Crystal record: Tl2As2HfS6 (P-3)

This crystal was built from Tl2As2SnS6 (P-3) by replacing Sn by Hf.

We optimised the atoms and lattice with plane-wave PBE in VASP, keeping the symmetry. We then ran G0W0@PBE (VASP) on the result. For comparison we relaxed it with the machine-learned potential PET-MAD-S 1.6.

Computing times, on virtual CPUs of a shared server
Method | k-points | One run
PBE (VASP) | 4×4×3 | not given
GLLB-SC (GPAW) | 4×4×3 | 2.1 min on 2 CPUs
HSE06@PBE (GPAW) | 2×2×2 | 85 s on 2 CPUs
G0W0@PBE (VASP) | 2×2×2 | not given
PET-MAD-S 1.6 | n/a | under 1 s on 1 CPU
One run is the wall time to compute the 11-atom cell from scratch, at fixed geometry with those k-points, plus any analysis of its bands, orbitals and charges, which differs between methods.

The G0W0@PBE gap is rough, as its k-mesh is coarse. Spin-orbit coupling is left out of the properties listed below, though the crystal holds Tl. The formation energy's elemental references include the S8 molecule.

The crystal is trigonal (P-3). Its primitive cell in POSCAR format:
Tl2As2HfS6
1.0
-3.3685 5.8343 0
-3.3685 -5.8343 0
0 0 7.4711
S As Hf Tl
6 2 1 2
Direct
0.7507 0.0859 0.7916
0.9141 0.6648 0.7916
0.3352 0.2493 0.7916
0.2493 0.9141 0.2084
0.0859 0.3352 0.2084
0.6648 0.7507 0.2084
0.6667 0.3333 0.942
0.3333 0.6667 0.058
0 0 0
0.3333 0.6667 0.5951
0.6667 0.3333 0.4049

Hf has 6 S at 2.56 Å; Tl has 1 As at 3.46 and 6 S at 3.18 to 3.52 Å.

Property | Method and value
Band gap (eV) | PBE gives 1.64, G0W0@PBE gives 2.53
Formation energy (eV/atom) | PBE gives −0.623, PET-MAD-S 1.6 gives −0.779
Volume per atom (Å³) | PBE gives 26.70, PET-MAD-S 1.6 gives 26.08
Mean static permittivity | PBE gives 22.4
Bulk modulus (GPa) | PBE gives 27, PET-MAD-S 1.6 gives 31
Harmonic-mean electron mass (m_e) | PBE gives 1.114

In PBE the gap is indirect; the valence edge is mainly S p; the conduction edge is mainly Hf d and As p.

At 0 K, PBE finds no imaginary vibration at the zone centre.